Relaxed structures: ScZrRuCo

In ScZrRuCo, one Co atom in 8 was replaced by Ni or Pd. All runs used one cell of 32 atoms, in which the atoms and the lattice relaxed.

Ni substituting for Co in ScZrRuCo (F-43m), 1 in 8, spin-polarized, relaxed in r2SCAN:
{"group": "F-43m", "cell": {"a": 12.815}, "sites": [["Co", "4c", 0.25, 0.25, 0.25], ["Co", "24f", 0, 0, 0.2499], ["Ni", "4d", 0.25, 0.25, 0.75], ["Ru", "4a", 0, 0, 0], ["Ru", "4b", 0, 0, 0.5], ["Ru", "24g", 0.0004, 0.25, 0.75], ["Sc", "16e", 0.1246, 0.1246, 0.6246], ["Sc", "16e", 0.1251, 0.1251, 0.1251], ["Zr", "16e", 0.1242, 0.1242, 0.8758], ["Zr", "16e", 0.1248, 0.1248, 0.3752]]}

Ni substituting for Co in ScZrRuCo (F-43m), 1 in 8, spin-polarized, relaxed in PBEsol:
{"group": "F-43m", "cell": {"a": 12.647}, "sites": [["Co", "4c", 0.25, 0.25, 0.25], ["Co", "24f", 0, 0, 0.2499], ["Ni", "4d", 0.25, 0.25, 0.75], ["Ru", "4a", 0, 0, 0], ["Ru", "4b", 0, 0, 0.5], ["Ru", "24g", 0.0001, 0.25, 0.75], ["Sc", "16e", 0.1247, 0.1247, 0.6247], ["Sc", "16e", 0.1253, 0.1253, 0.1253], ["Zr", "16e", 0.1243, 0.1243, 0.8757], ["Zr", "16e", 0.1251, 0.1251, 0.3749]]}

Ni substituting for Co in ScZrRuCo (F-43m), 1 in 8, spin-polarized, relaxed in r2SCAN+rVV10:
{"group": "F-43m", "cell": {"a": 12.773}, "sites": [["Co", "4c", 0.25, 0.25, 0.25], ["Co", "24f", 0, 0, 0.2499], ["Ni", "4d", 0.25, 0.25, 0.75], ["Ru", "4a", 0, 0, 0], ["Ru", "4b", 0, 0, 0.5], ["Ru", "24g", 0.0004, 0.25, 0.75], ["Sc", "16e", 0.1246, 0.1246, 0.6246], ["Sc", "16e", 0.1251, 0.1251, 0.1251], ["Zr", "16e", 0.1242, 0.1242, 0.8758], ["Zr", "16e", 0.1248, 0.1248, 0.3752]]}

Pd substituting for Co in ScZrRuCo (F-43m), 1 in 8, spin-polarized, relaxed in r2SCAN:
{"group": "F-43m", "cell": {"a": 12.849}, "sites": [["Co", "4c", 0.25, 0.25, 0.25], ["Co", "24f", 0, 0, 0.2497], ["Pd", "4d", 0.25, 0.25, 0.75], ["Ru", "4a", 0, 0, 0], ["Ru", "4b", 0, 0, 0.5], ["Ru", "24g", 0, 0.25, 0.75], ["Sc", "16e", 0.1233, 0.1233, 0.6233], ["Sc", "16e", 0.1257, 0.1257, 0.1257], ["Zr", "16e", 0.1227, 0.1227, 0.8773], ["Zr", "16e", 0.1251, 0.1251, 0.3749]]}

Pd substituting for Co in ScZrRuCo (F-43m), 1 in 8, spin-polarized, relaxed in PBEsol:
{"group": "F-43m", "cell": {"a": 12.683}, "sites": [["Co", "4c", 0.25, 0.25, 0.25], ["Co", "24f", 0, 0, 0.2497], ["Pd", "4d", 0.25, 0.25, 0.75], ["Ru", "4a", 0, 0, 0], ["Ru", "4b", 0, 0, 0.5], ["Ru", "24g", 0.0001, 0.25, 0.25], ["Sc", "16e", 0.1233, 0.1233, 0.6233], ["Sc", "16e", 0.1258, 0.1258, 0.1258], ["Zr", "16e", 0.1226, 0.1226, 0.8774], ["Zr", "16e", 0.1253, 0.1253, 0.3747]]}

Pd substituting for Co in ScZrRuCo (F-43m), 1 in 8, spin-polarized, relaxed in r2SCAN+rVV10:
{"group": "F-43m", "cell": {"a": 12.807}, "sites": [["Co", "4c", 0.25, 0.25, 0.25], ["Co", "24f", 0, 0, 0.2498], ["Pd", "4d", 0.25, 0.25, 0.75], ["Ru", "4a", 0, 0, 0], ["Ru", "4b", 0, 0, 0.5], ["Ru", "24g", 0.0001, 0.25, 0.75], ["Sc", "16e", 0.1233, 0.1233, 0.6233], ["Sc", "16e", 0.1256, 0.1256, 0.1256], ["Zr", "16e", 0.1227, 0.1227, 0.8773], ["Zr", "16e", 0.1251, 0.1251, 0.3749]]}
